Relaxed structures: LaRhPdSi2

Films of LaRhPdSi2 with (100) faces were cut to different thicknesses. Each has the bulk's composition, and bare surfaces. The in-plane lattice was held at the bulk's, and all atoms relaxed.

The (100) surface of LaRhPdSi2 (I-4m2), 4.1 Å film, relaxed in r2SCAN:
10
Lattice="4.1989 0 0 0 10.1256 0 0 0 15.0628" pbc="T T F"
Si 2.099 8.956 6.132
Pd 0 7.846 6.236
Si 2.099 1.402 6.642
La 2.099 4.783 6.735
Rh 0 2.326 7.103
Rh 2.099 7.389 7.96
La 0 9.845 8.328
Si 0 6.465 8.42
Pd 2.099 2.784 8.826
Si 0 3.893 8.931

The (100) surface of LaRhPdSi2 (I-4m2), 4.1 Å film, relaxed in PBEsol:
10
Lattice="4.1259 0 0 0 10.1903 0 0 0 15.0628" pbc="T T F"
Si 2.063 9.035 6.141
Pd 0 7.88 6.229
Si 2.063 1.398 6.649
La 2.063 4.79 6.753
Rh 0 2.373 7.095
Rh 2.063 7.468 7.968
La 0 9.886 8.31
Si 0 6.493 8.414
Pd 2.063 2.784 8.833
Si 0 3.94 8.922

The (100) surface of LaRhPdSi2 (I-4m2), 6.2 Å film, relaxed in r2SCAN:
15
Lattice="4.1989 0 0 0 10.1256 0 0 0 17.1256" pbc="T T F"
Si 2.099 1.432 6.348
La 2.099 4.947 6.407
Si 2.099 8.793 6.534
Rh 0 2.466 6.648
Pd 0 7.675 6.675
La 0 0.096 8.563
Pd 2.099 2.583 8.563
Si 0 3.828 8.563
Si 0 6.235 8.563
Rh 2.099 7.51 8.563
Rh 0 2.466 10.478
Pd 0 7.675 10.451
Si 2.099 8.793 10.591
La 2.099 4.947 10.719
Si 2.099 1.432 10.778

The (100) surface of LaRhPdSi2 (I-4m2), 6.2 Å film, relaxed in PBEsol:
15
Lattice="4.1259 0 0 0 10.1903 0 0 0 17.1256" pbc="T T F"
Si 2.063 1.388 6.378
La 2.063 4.984 6.474
Si 2.063 8.905 6.572
Rh 0 2.468 6.654
Pd 0 7.741 6.69
La 0 0.104 8.563
Pd 2.063 2.585 8.563
Si 0 3.847 8.563
Si 0 6.27 8.563
Rh 2.063 7.554 8.563
Pd 0 7.741 10.436
Rh 0 2.468 10.471
Si 2.063 8.905 10.554
Si 2.063 1.388 10.748
La 2.063 4.984 10.652

The (100) surface of LaRhPdSi2 (I-4m2), 8.3 Å film, relaxed in r2SCAN:
20
Lattice="4.1989 0 0 0 10.1256 0 0 0 19.1884" pbc="T T F"
Si 2.099 1.708 6.289
La 2.099 4.955 6.376
Si 2.099 8.522 6.363
Pd 0 7.502 6.614
Rh 0 2.644 6.715
La 0 0.045 8.191
Rh 2.099 7.487 8.538
Pd 2.099 2.608 8.639
Si 0 6.244 8.62
Si 0 3.849 8.73
Pd 0 7.671 10.549
Si 2.099 8.912 10.458
Si 2.099 1.181 10.569
Rh 0 2.424 10.65
La 2.099 5.108 10.998
Rh 2.099 7.706 12.474
Pd 2.099 2.44 12.574
Si 0 3.459 12.825
La 0 10.018 12.813
Si 0 6.771 12.9

The (100) surface of LaRhPdSi2 (I-4m2), 8.3 Å film, relaxed in PBEsol:
20
Lattice="4.1259 0 0 0 10.1903 0 0 0 19.1884" pbc="T T F"
Si 2.063 1.611 6.34
Si 2.063 8.731 6.408
La 2.063 4.934 6.478
Pd 0 7.636 6.614
Rh 0 2.604 6.755
La 0 0.05 8.289
Rh 2.063 7.549 8.519
Si 0 6.283 8.568
Pd 2.063 2.594 8.671
Si 0 3.866 8.739
Si 2.063 8.961 10.45
Pd 0 7.689 10.517
Si 2.063 1.188 10.621
Rh 0 2.454 10.669
La 2.063 5.145 10.899
Rh 2.063 7.699 12.434
Pd 2.063 2.54 12.575
La 0 10.029 12.71
Si 0 3.636 12.78
Si 0 6.706 12.848
